Relaxed structures: WNi4

In WNi4, every Ni atom was replaced by Fe, Co, Cu or Au. Each began in the structure of WNi4, and the atoms and the lattice relaxed within its symmetry.

WFe4 (I4/m), relaxed in PBEsol (doubtful):
{"group": "I4/m", "cell": {"a": 5.632, "c": 3.494}, "sites": [["Fe", "8h", 0.0951, 0.6869, 0.5], ["W", "2a", 0, 0, 0]]}

WFe4 (I4/m), relaxed in r2SCAN+rVV10 (doubtful):
{"group": "I4/m", "cell": {"a": 5.622, "c": 3.507}, "sites": [["Fe", "8h", 0.0941, 0.6872, 0.5], ["W", "2a", 0, 0, 0]]}

WCo4 (I4/m), spin-polarized, relaxed in r2SCAN:
{"group": "I4/m", "cell": {"a": 5.633, "c": 3.643}, "sites": [["Co", "8h", 0.0915, 0.6939, 0.5], ["W", "2a", 0, 0, 0]]}

WCo4 (I4/m), spin-polarized, relaxed in r2SCAN+rVV10:
{"group": "I4/m", "cell": {"a": 5.621, "c": 3.624}, "sites": [["Co", "8h", 0.0918, 0.6938, 0.5], ["W", "2a", 0, 0, 0]]}

WCu4 (I4/m), relaxed in r2SCAN+rVV10:
{"group": "I4/m", "cell": {"a": 5.627, "c": 3.872}, "sites": [["Cu", "8h", 0.0902, 0.6995, 0.5], ["W", "2a", 0, 0, 0]]}

WAu4 (I4/m), relaxed in r2SCAN+rVV10:
{"group": "I4/m", "cell": {"a": 6.358, "c": 4.145}, "sites": [["Au", "8h", 0.1061, 0.7049, 0.5], ["W", "2a", 0, 0, 0]]}

WAu4 (I4/m), relaxed in HSE06:
{"group": "I4/m", "cell": {"a": 6.351, "c": 4.196}, "sites": [["Au", "8h", 0.1054, 0.705, 0.5], ["W", "2a", 0, 0, 0]]}

WCu4 (I4/m), held on the lattice of WNi4, relaxed in r2SCAN:
{"group": "I4/m", "cell": {"a": 5.684, "c": 3.515}, "sites": [["Cu", "8h", 0.0979, 0.695, 0.5], ["W", "2a", 0, 0, 0]]}

WCu4 (I4/m), held on the lattice of WNi4, relaxed in PBEsol:
{"group": "I4/m", "cell": {"a": 5.667, "c": 3.51}, "sites": [["Cu", "8h", 0.0982, 0.6953, 0.5], ["W", "2a", 0, 0, 0]]}

WCu4 (I4/m), held on the lattice of WNi4, relaxed in r2SCAN+rVV10:
{"group": "I4/m", "cell": {"a": 5.665, "c": 3.506}, "sites": [["Cu", "8h", 0.0977, 0.6949, 0.5], ["W", "2a", 0, 0, 0]]}
